Orthorhombic LaLuNi2O6 from first principles

The starting structure is that of LaCoO3 (C2/c), with half of the La replaced by Lu and Co replaced by Ni in one ordered arrangement.

How was it computed?
Structure relaxed by PBEsol in the program VASP. Also run on that structure: PBE+U (GPAW; U = 6.2 eV on Ni 3d), SCAN (VASP) and all-electron LDA (FLEUR).

Computing times, on virtual CPUs of a shared server
Method | k-points | One run
PBEsol (VASP) | 7×7×7 | not given
PBE+U (GPAW) | 7×7×7 | 7.6 min on 8 CPUs
LDA (FLEUR) | 7×7×7 | not given
SCAN (VASP) | 7×7×7 | not given
One run is the wall time to compute the 10-atom cell from scratch, at fixed geometry with those k-points, plus any analysis of its bands, orbitals and charges, which differs between methods.

The density of states is a broadened average over interpolated bands, and can be 20% or more from the value at the Fermi level itself. PBEsol often misses the gap of magnetic compounds like this one. The spins were started parallel.

Where are the atoms?
The crystal is orthorhombic (Imm2). Its primitive cell in JSON:
{"lattice_angstrom": [[4.5857, -2.6674, -0.0322], [4.5857, 2.6674, -0.0322], [-3.0023, 0.0, 4.336]], "species": ["O", "O", "O", "O", "O", "O", "Ni", "Ni", "La", "Lu"], "fractional": [[0.7154, 0.6854, 0.4357], [0.3146, 0.2846, 0.0349], [0.3146, 0.2846, 0.5643], [0.7154, 0.6854, 0.9651], [0.1453, 0.8547, 0.0], [0.8164, 0.1836, 0.5], [0.9996, 0.5027, 0.7512], [0.4973, 0.0004, 0.2488], [0.2529, 0.7471, 0.5], [0.7284, 0.2716, 0.0]]}

What does the calculation predict?
Property | PBEsol | PBE+U | SCAN | LDA
Formation energy (eV/atom) | −2.240 | n/a | n/a | n/a
Spin moment per atom (μB) | 0.06 | 0.20 | 0.20 | 0.00
Volume per atom (Å³) | 10.56 | n/a | n/a | n/a
Density of states at E_F (states/eV per atom) | 0.37 | 0.13 | 0.09 | 0.40

It has no band gap in PBEsol, and the states at the Fermi level are mainly Ni d.